Computed properties of Pb2AuI7 (P-1)

The starting structure is a calculated one from the Open Quantum Materials Database.

Method
We optimised the atoms and lattice with plane-wave r2SCAN in our DFT code, keeping the symmetry. We then ran r2SCAN+SOC (our DFT code) on the result. For comparison we relaxed it with the hybrid HSE06 (our DFT code) and PBEsol (our DFT code).

Computing times, on virtual CPUs of a shared AMD EPYC server
Method | k-points | One run
r2SCAN (our DFT code) | 6×4×2 | 92 s on 2 CPUs
r2SCAN (VASP) | 6×4×2 | not given
PBEsol (our DFT code) | 6×4×2 | 86 s on 1 CPU
r2SCAN+SOC (our DFT code) | 6×4×2 | 96 s on 4 CPUs
HSE06 (our DFT code) | 6×4×2 | 1.7 min on 4 CPUs
HISS (our DFT code) | 5×3×2 | 1.9 min on 2 CPUs
One run is the wall time to compute the 10-atom cell from scratch, at fixed geometry with those k-points, plus any analysis of its bands, orbitals and charges, which differs between methods. Semilocal runs correct the energies, forces and stresses of HISS (our DFT code) for a coarse k-mesh, and a single run's time leaves them out.

The formation energy's elemental references include the I2 molecule.

Structure
The crystal is triclinic, P-1 (No. 2), with a = 4.642 Å, b = 7.678 Å, c = 12.464 Å, α = 75.3°, β = 81.7°, γ = 73.1°. Its sites are I 1b (0, 0, 1/2), 2i (0.968, 0.100, 0.1915), 2i (0.229, 0.284, 0.8985), 2i (0.311, 0.474, 0.3636); Au 1a (0, 0, 0); Pb 2i (0.317, 0.230, 0.6364). Pb has 8 I at 3.13 to 4.05 Å; Au has 4 I at 2.65 to 2.66 Å.

Properties
Property | Method and value
Band gap (eV) | r2SCAN gives 1.17, HSE06 gives 1.76, PBEsol gives 0.88, r2SCAN+SOC gives 1.02
Formation energy (eV/atom) | r2SCAN gives −0.655, HSE06 gives −0.553, PBEsol gives −0.609
Volume per atom (Å³) | r2SCAN gives 40.99, HSE06 gives 42.37, PBEsol gives 37.88
Bulk modulus (GPa) | PBEsol gives 14
Harmonic-mean hole mass (m_e) | r2SCAN+SOC gives 1.47
Shear modulus (GPa) | PBEsol gives 8
Debye temperature from elasticity (K) | PBEsol gives 108
Highest TO phonon at Γ (cm⁻¹) | PBEsol gives 187

In r2SCAN the gap is indirect; the valence edge is mainly I p; the conduction edge is mainly I p and Au d.

Stability
At 0 K, PBEsol finds no imaginary vibration at the zone centre.